Computed properties of BaSrCaPbSe4 (P-1)

BaSrCaPbSe4 was derived from Sr2CaPbSe4 (P2/m) by replacing 50% of the Sr by Ba in an ordered pattern, then rearranging the Ba and Sr atoms into a pattern of space group P-1.

How was it computed?
The geometry is from HSE06 (VASP, 520 eV cutoff) under symmetry constraints. Values from r2SCAN (VASP) and the machine-learned potential PET-MAD-S 1.6+D3(BJ) follow a separate relaxation.

Computing times, on virtual CPUs of a shared Intel Xeon server
Method | k-points | One run
HSE06 (VASP) | 2×2×1 | 19 min on 16 CPUs
r2SCAN (VASP) | 3×3×2 | 9.4 min on 16 CPUs
PET-MAD-S 1.6+D3(BJ) | n/a | under 1 s on 1 CPU
One run is the wall time to compute the 24-atom cell from scratch, at fixed geometry with those k-points, plus any analysis of its bands, orbitals and charges, which differs between methods. Semilocal runs correct the energies, forces and stresses of HSE06 (VASP) for a coarse k-mesh, and a single run's time leaves them out.

Spin-orbit coupling is left out of the properties listed below, though the crystal holds Pb. The HSE06 k-mesh is coarse, which can put its gap about 0.1 eV off.

Where are the atoms?
data_BaSrCaPbSe4
_symmetry_space_group_name_H-M 'P-1'
_symmetry_Int_Tables_number 2
_cell_length_a 8.847
_cell_length_b 8.873
_cell_length_c 11.688
_cell_angle_alpha 67.95
_cell_angle_beta 79.26
_cell_angle_gamma 60.24
loop_
_atom_site_label
_atom_site_fract_x
_atom_site_fract_y
_atom_site_fract_z
Ca1 0.1667 0.0016 0.3336
Ca2 0.5 0 0
Se1 0.3355 0.2395 0.1617
Se2 0.0022 0.2289 0.5025
Se3 0.3446 0.756 0.1673
Se4 0.8342 0.2536 0.1721
Se5 0.1819 0.2475 0.8349
Se6 0.5136 0.2363 0.5078
Ba1 0 0 0
Sr1 0.6643 0.0027 0.3328
Sr2 0.5 0.5 0
Ba2 0.169 0.4965 0.3353
Pb1 0 0.5 0
Pb2 0.6654 0.5005 0.3336

What is known of its stability?
At 0 K, PET-MAD-S 1.6+D3(BJ) finds no imaginary vibration at the zone centre.

What does the calculation predict?
Method | Band gap (eV) | Formation energy (eV/atom) | Volume per atom (Å³) | Bulk modulus (GPa)
HSE06 | 2.81 | −1.824 | 30.76 | n/a
r2SCAN | 2.47 | −1.915 | 30.83 | n/a
PET-MAD-S 1.6+D3(BJ) | n/a | −1.958 | 30.11 | 48

In HSE06 the gap is indirect; the valence edge is mainly Se p and Pb s.